Relaxed structures: Cd4Se3Te

In Cd4Se3Te, a fraction x of the Se atoms was replaced by S. Every composition used one cell of 8 atoms with 3 of these sites, and the atoms and the lattice relaxed.

Cd4Se3Te (Pm), relaxed in HSE06 (our DFT code):
{"group": "Pm", "cell": {"a": 7.214, "b": 4.424, "c": 7.651, "beta": 90.02}, "sites": [["Cd", "1a", 0.0204, 0, 0.8344], ["Cd", "1a", 0.4915, 0, 0.1795], ["Cd", "1b", 0.4924, 0.5, 0.6528], ["Cd", "1b", 0.995, 0.5, 0.3331], ["Se", "1a", 0.1214, 0, 0.1723], ["Se", "1b", 0.1242, 0.5, 0.6621], ["Se", "1b", 0.6234, 0.5, 0.3303], ["Te", "1a", 0.6283, 0, 0.8355]]}

Cd4Se3Te (Pm), relaxed in LDA (GPAW):
{"group": "Pm", "cell": {"a": 7.05, "b": 4.317, "c": 7.453, "beta": 90.01}, "sites": [["Cd", "1a", 0.0197, 0, 0.8348], ["Cd", "1a", 0.4911, 0, 0.179], ["Cd", "1b", 0.4926, 0.5, 0.6529], ["Cd", "1b", 0.9947, 0.5, 0.3333], ["Se", "1a", 0.1214, 0, 0.1728], ["Se", "1b", 0.1245, 0.5, 0.6625], ["Se", "1b", 0.6238, 0.5, 0.3295], ["Te", "1a", 0.6288, 0, 0.8352]]}

Cd4Se3Te (Pm), relaxed in revTPSS (VASP):
{"group": "Pm", "cell": {"a": 7.208, "b": 4.436, "c": 7.663, "beta": 90.02}, "sites": [["Cd", "1a", 0.0211, 0, 0.8346], ["Cd", "1a", 0.4916, 0, 0.1789], ["Cd", "1b", 0.4932, 0.5, 0.6532], ["Cd", "1b", 0.9951, 0.5, 0.3331], ["Se", "1a", 0.1207, 0, 0.1726], ["Se", "1b", 0.1238, 0.5, 0.6623], ["Se", "1b", 0.6229, 0.5, 0.3298], ["Te", "1a", 0.6282, 0, 0.8354]]}

Cd4Se3Te (Pm), relaxed in TM (VASP):
{"group": "Pm", "cell": {"a": 7.163, "b": 4.4, "c": 7.591, "beta": 90.01}, "sites": [["Cd", "1a", 0.0222, 0, 0.8356], ["Cd", "1a", 0.4906, 0, 0.1786], ["Cd", "1b", 0.4926, 0.5, 0.6521], ["Cd", "1b", 0.9941, 0.5, 0.3337], ["Se", "1a", 0.1206, 0, 0.174], ["Se", "1b", 0.1238, 0.5, 0.6627], ["Se", "1b", 0.6232, 0.5, 0.3284], ["Te", "1a", 0.6294, 0, 0.8348]]}

Cd4Se2STe (Pm), relaxed in HSE06 (our DFT code):
{"group": "Pm", "cell": {"a": 7.135, "b": 4.374, "c": 7.577, "beta": 90.01}, "sites": [["Cd", "1a", 0.0259, 0, 0.1566], ["Cd", "1a", 0.4779, 0, 0.8199], ["Cd", "1b", 0.4958, 0.5, 0.3482], ["Cd", "1b", 0.9999, 0.5, 0.6752], ["S", "1a", 0.1191, 0, 0.8266], ["Se", "1b", 0.1244, 0.5, 0.3392], ["Se", "1b", 0.6234, 0.5, 0.6736], ["Te", "1a", 0.6301, 0, 0.1607]]}

Cd4Se2STe (Pm), relaxed in LDA (GPAW):
{"group": "Pm", "cell": {"a": 6.973, "b": 4.268, "c": 7.382, "beta": 90.02}, "sites": [["Cd", "1a", 0.0254, 0, 0.1559], ["Cd", "1a", 0.4768, 0, 0.8204], ["Cd", "1b", 0.4963, 0.5, 0.3484], ["Cd", "1b", 0.9999, 0.5, 0.6752], ["S", "1a", 0.1186, 0, 0.8255], ["Se", "1b", 0.1247, 0.5, 0.3389], ["Se", "1b", 0.6242, 0.5, 0.6749], ["Te", "1a", 0.6308, 0, 0.1608]]}

Cd4Se2STe (Pm), relaxed in revTPSS (VASP):
{"group": "Pm", "cell": {"a": 7.131, "b": 4.388, "c": 7.593, "beta": 90.01}, "sites": [["Cd", "1a", 0.0266, 0, 0.1569], ["Cd", "1a", 0.4781, 0, 0.8203], ["Cd", "1b", 0.4969, 0.5, 0.3478], ["Cd", "1b", 0.9999, 0.5, 0.675], ["S", "1a", 0.118, 0, 0.8262], ["Se", "1b", 0.124, 0.5, 0.3392], ["Se", "1b", 0.623, 0.5, 0.6741], ["Te", "1a", 0.6301, 0, 0.1606]]}

Cd4Se2STe (Pm), relaxed in TM (VASP):
{"group": "Pm", "cell": {"a": 7.084, "b": 4.35, "c": 7.525, "beta": 90.02}, "sites": [["Cd", "1a", 0.0282, 0, 0.1565], ["Cd", "1a", 0.4762, 0, 0.8196], ["Cd", "1b", 0.4967, 0.5, 0.3483], ["Cd", "1b", 0.9993, 0.5, 0.6754], ["S", "1a", 0.1173, 0, 0.8253], ["Se", "1b", 0.124, 0.5, 0.3398], ["Se", "1b", 0.6235, 0.5, 0.675], ["Te", "1a", 0.6314, 0, 0.1599]]}

Cd4SeS2Te (Pm), relaxed in HSE06 (our DFT code):
{"group": "Pm", "cell": {"a": 7.056, "b": 4.331, "c": 7.493, "beta": 90.1}, "sites": [["Cd", "1a", 0.029, 0, 0.8258], ["Cd", "1a", 0.5, 0, 0.1879], ["Cd", "1b", 0.4837, 0.5, 0.6447], ["Cd", "1b", 0.9869, 0.5, 0.3409], ["S", "1b", 0.1233, 0.5, 0.66], ["S", "1b", 0.6227, 0.5, 0.3328], ["Se", "1a", 0.122, 0, 0.1738], ["Te", "1a", 0.6289, 0, 0.8341]]}

Cd4SeS2Te (Pm), relaxed in PBEsol (our DFT code):
{"group": "Pm", "cell": {"a": 6.986, "b": 4.287, "c": 7.406, "beta": 90.1}, "sites": [["Cd", "1a", 0.0296, 0, 0.8256], ["Cd", "1a", 0.4998, 0, 0.1885], ["Cd", "1b", 0.4834, 0.5, 0.6443], ["Cd", "1b", 0.9863, 0.5, 0.3411], ["S", "1b", 0.1231, 0.5, 0.6601], ["S", "1b", 0.6228, 0.5, 0.3322], ["Se", "1a", 0.122, 0, 0.174], ["Te", "1a", 0.6295, 0, 0.8342]]}

Cd4SeS2Te (Pm), relaxed in r2SCAN (our DFT code):
{"group": "Pm", "cell": {"a": 7.05, "b": 4.329, "c": 7.475, "beta": 90.1}, "sites": [["Cd", "1a", 0.0299, 0, 0.8263], ["Cd", "1a", 0.4999, 0, 0.1879], ["Cd", "1b", 0.4833, 0.5, 0.6441], ["Cd", "1b", 0.9864, 0.5, 0.3412], ["S", "1b", 0.1231, 0.5, 0.6604], ["S", "1b", 0.6226, 0.5, 0.3319], ["Se", "1a", 0.122, 0, 0.1747], ["Te", "1a", 0.6294, 0, 0.8335]]}

Cd4SeS2Te (Pm), relaxed in LDA (GPAW):
{"group": "Pm", "cell": {"a": 6.899, "b": 4.227, "c": 7.298, "beta": 90.1}, "sites": [["Cd", "1a", 0.0284, 0, 0.8256], ["Cd", "1a", 0.4999, 0, 0.188], ["Cd", "1b", 0.4835, 0.5, 0.6449], ["Cd", "1b", 0.9863, 0.5, 0.341], ["S", "1b", 0.1233, 0.5, 0.6603], ["S", "1b", 0.6231, 0.5, 0.3322], ["Se", "1a", 0.1223, 0, 0.1739], ["Te", "1a", 0.6296, 0, 0.8341]]}

Cd4SeS2Te (Pm), relaxed in TM (VASP):
{"group": "Pm", "cell": {"a": 7.014, "b": 4.317, "c": 7.431, "beta": 90.09}, "sites": [["Cd", "1a", 0.0315, 0, 0.8273], ["Cd", "1a", 0.4995, 0, 0.1869], ["Cd", "1b", 0.4834, 0.5, 0.6443], ["Cd", "1b", 0.9855, 0.5, 0.3414], ["S", "1b", 0.1224, 0.5, 0.661], ["S", "1b", 0.6222, 0.5, 0.3305], ["Se", "1a", 0.1215, 0, 0.1758], ["Te", "1a", 0.6306, 0, 0.8328]]}

Cd4S3Te (Pm), relaxed in LDA (GPAW):
{"group": "Pm", "cell": {"a": 6.822, "b": 4.181, "c": 7.228, "beta": 90.13}, "sites": [["Cd", "1a", 0.0345, 0, 0.8351], ["Cd", "1a", 0.4856, 0, 0.1884], ["Cd", "1b", 0.4871, 0.5, 0.6434], ["Cd", "1b", 0.9915, 0.5, 0.3326], ["S", "1a", 0.1193, 0, 0.1759], ["S", "1b", 0.1235, 0.5, 0.6592], ["S", "1b", 0.6234, 0.5, 0.3276], ["Te", "1a", 0.6318, 0, 0.8378]]}

Cd4S3Te (Pm), relaxed in revTPSS (VASP):
{"group": "Pm", "cell": {"a": 6.979, "b": 4.304, "c": 7.439, "beta": 90.12}, "sites": [["Cd", "1a", 0.0358, 0, 0.835], ["Cd", "1a", 0.4864, 0, 0.1876], ["Cd", "1b", 0.4881, 0.5, 0.6445], ["Cd", "1b", 0.9918, 0.5, 0.3323], ["S", "1a", 0.1186, 0, 0.1757], ["S", "1b", 0.1227, 0.5, 0.6591], ["S", "1b", 0.622, 0.5, 0.3281], ["Te", "1a", 0.631, 0, 0.8376]]}

Cd4S3Te (Pm), relaxed in TM (VASP):
{"group": "Pm", "cell": {"a": 6.935, "b": 4.269, "c": 7.367, "beta": 90.13}, "sites": [["Cd", "1a", 0.0381, 0, 0.8353], ["Cd", "1a", 0.485, 0, 0.1884], ["Cd", "1b", 0.4873, 0.5, 0.6439], ["Cd", "1b", 0.9905, 0.5, 0.3321], ["S", "1a", 0.1181, 0, 0.1767], ["S", "1b", 0.1224, 0.5, 0.6586], ["S", "1b", 0.6222, 0.5, 0.3271], ["Te", "1a", 0.6328, 0, 0.8379]]}
